Relaxed structures: Ni4Al3Sn

One point defect at a time was put into Ni4Al3Sn: Sn vacancy; Al-on-Ni antisite. The perfect cell has 32 atoms. Its lattice was held, and the atoms relaxed.

Ni4Al3Sn (Im-3m), relaxed in r2SCAN (VASP):
{"group": "Im-3m", "cell": {"a": 5.875}, "sites": [["Al", "6b", 0, 0, 0.5], ["Ni", "8c", 0.25, 0.25, 0.25], ["Sn", "2a", 0, 0, 0]]}

A neutral Sn vacancy in Ni4Al3Sn (Im-3m), 32-atom cell, relaxed in r2SCAN (VASP):
{"group": "Fm-3m", "cell": {"a": 11.751}, "sites": [["Al", "24d", 0, 0.25, 0.25], ["Al", "24e", 0, 0, 0.2439], ["Ni", "32f", 0.1216, 0.1216, 0.1216], ["Ni", "32f", 0.1253, 0.1253, 0.3747], ["Sn", "4b", 0, 0, 0.5], ["Sn", "8c", 0.25, 0.25, 0.25]]}

A neutral Sn vacancy in Ni4Al3Sn (Im-3m), 32-atom cell, relaxed in PBEsol (VASP):
{"group": "Fm-3m", "cell": {"a": 11.74}, "sites": [["Al", "24d", 0, 0.25, 0.25], ["Al", "24e", 0, 0, 0.2432], ["Ni", "32f", 0.1219, 0.1219, 0.1219], ["Ni", "32f", 0.1252, 0.1252, 0.3748], ["Sn", "4b", 0, 0, 0.5], ["Sn", "8c", 0.25, 0.25, 0.25]]}

A neutral Al-on-Ni antisite in Ni4Al3Sn (Im-3m), 32-atom cell, relaxed in r2SCAN (VASP):
{"group": "R-3m", "cell": {"a": 8.309, "c": 20.353}, "sites": [["Al", "3a", 0, 0, 0], ["Al", "18h", 0.0033, 0.5016, 0.1253], ["Al", "18h", 0.0129, 0.5064, 0.3772], ["Ni", "3b", 0, 0, 0.5], ["Ni", "6c", 0, 0, 0.2522], ["Ni", "9d", 0, 0.5, 0.5], ["Ni", "9e", 0, 0.5, 0], ["Ni", "18h", 0.0094, 0.5047, 0.7471], ["Sn", "6c", 0, 0, 0.1304], ["Sn", "6c", 0, 0, 0.3769]]}

A neutral Al-on-Ni antisite in Ni4Al3Sn (Im-3m), 32-atom cell, relaxed in PBEsol (VASP):
{"group": "R-3m", "cell": {"a": 8.302, "c": 20.334}, "sites": [["Al", "3a", 0, 0, 0], ["Al", "18h", 0.0034, 0.5017, 0.1253], ["Al", "18h", 0.0132, 0.5066, 0.3772], ["Ni", "3b", 0, 0, 0.5], ["Ni", "6c", 0, 0, 0.2522], ["Ni", "9d", 0, 0.5, 0.5], ["Ni", "9e", 0, 0.5, 0], ["Ni", "18h", 0.0094, 0.5047, 0.7471], ["Sn", "6c", 0, 0, 0.1305], ["Sn", "6c", 0, 0, 0.3769]]}
